Relaxed structures: In2GaSb3

A uniaxial stress strained In2GaSb3 along [010]. Positive strain is tensile. Indices refer to the conventional cell of the ordered crystal (Imm2). On the cubic axes of the simpler crystal in which Ga and In aren't told apart, [010] is of the type <110>. The atoms and the rest of the lattice relaxed, so that the only stress is the imposed one.

In2GaSb3 (Imm2), relaxed in PBE (SIESTA):
{"group": "Imm2", "cell": {"a": 4.612, "b": 13.837, "c": 6.527}, "sites": [["Ga", "2a", 0, 0, 0.0003], ["In", "4d", 0, 0.3354, 0.0002], ["Sb", "2b", 0, 0.5, 0.2709], ["Sb", "4d", 0, 0.1602, 0.2392]]}

In2GaSb3 (Imm2), -0.8% uniaxial strain along [010], relaxed in PBEsol (GPAW):
{"group": "Imm2", "cell": {"a": 4.507, "b": 13.396, "c": 6.392}, "sites": [["Ga", "2a", 0, 0, 0.9994], ["In", "4d", 0, 0.3355, 0.9995], ["Sb", "2b", 0, 0.5, 0.2718], ["Sb", "4d", 0, 0.1603, 0.2401]]}

In2GaSb3 (Imm2), -0.8% uniaxial strain along [010], relaxed in PBE (SIESTA):
{"group": "Imm2", "cell": {"a": 4.616, "b": 13.724, "c": 6.55}, "sites": [["Ga", "2a", 0, 0, 0.9997], ["In", "4d", 0, 0.3355, 0.9994], ["Sb", "2b", 0, 0.5, 0.2717], ["Sb", "4d", 0, 0.1602, 0.2399]]}

In2GaSb3 (Imm2), +0.8% uniaxial strain along [010], relaxed in PBEsol (GPAW):
{"group": "Imm2", "cell": {"a": 4.501, "b": 13.612, "c": 6.343}, "sites": [["Ga", "2a", 0, 0, 0.0006], ["In", "4d", 0, 0.3352, 0.0011], ["Sb", "2b", 0, 0.5, 0.2701], ["Sb", "4d", 0, 0.1603, 0.2386]]}

In2GaSb3 (Imm2), +0.8% uniaxial strain along [010], relaxed in PBE (SIESTA):
{"group": "Imm2", "cell": {"a": 4.611, "b": 13.946, "c": 6.503}, "sites": [["Ga", "2a", 0, 0, 0.0008], ["In", "4d", 0, 0.3352, 0.0009], ["Sb", "2b", 0, 0.5, 0.2702], ["Sb", "4d", 0, 0.1602, 0.2386]]}

In2GaSb3 (Imm2), +1.6% uniaxial strain along [010], relaxed in PBEsol (GPAW):
{"group": "Imm2", "cell": {"a": 4.5, "b": 13.72, "c": 6.316}, "sites": [["Ga", "2a", 0, 0, 0.0011], ["In", "4d", 0, 0.3351, 0.0018], ["Sb", "2b", 0, 0.5, 0.2694], ["Sb", "4d", 0, 0.1603, 0.238]]}

In2GaSb3 (Imm2), +1.6% uniaxial strain along [010], relaxed in r2SCAN (GPAW):
{"group": "Imm2", "cell": {"a": 4.519, "b": 13.78, "c": 6.354}, "sites": [["Ga", "2a", 0, 0, 0.0015], ["In", "4d", 0, 0.3352, 0.0016], ["Sb", "2b", 0, 0.5, 0.2704], ["Sb", "4d", 0, 0.1599, 0.2375]]}

In2GaSb3 (Imm2), +1.6% uniaxial strain along [010], relaxed in PBE (SIESTA):
{"group": "Imm2", "cell": {"a": 4.611, "b": 14.057, "c": 6.478}, "sites": [["Ga", "2a", 0, 0, 0.0013], ["In", "4d", 0, 0.3351, 0.0015], ["Sb", "2b", 0, 0.5, 0.2696], ["Sb", "4d", 0, 0.1602, 0.2381]]}

In2GaSb3 (Imm2), +1.6% uniaxial strain along [010], other dimensions held, relaxed in PBEsol (GPAW):
{"group": "Imm2", "cell": {"a": 4.502, "b": 13.72, "c": 6.369}, "sites": [["Ga", "2a", 0, 0, 0.0013], ["In", "4d", 0, 0.3352, 0.0017], ["Sb", "2b", 0, 0.5, 0.2693], ["Sb", "4d", 0, 0.1603, 0.2381]]}

In2GaSb3 (Imm2), +1.6% uniaxial strain along [010], other dimensions held, relaxed in PBE (SIESTA):
{"group": "Imm2", "cell": {"a": 4.612, "b": 14.057, "c": 6.527}, "sites": [["Ga", "2a", 0, 0, 0.0014], ["In", "4d", 0, 0.3352, 0.0014], ["Sb", "2b", 0, 0.5, 0.2696], ["Sb", "4d", 0, 0.1602, 0.2381]]}
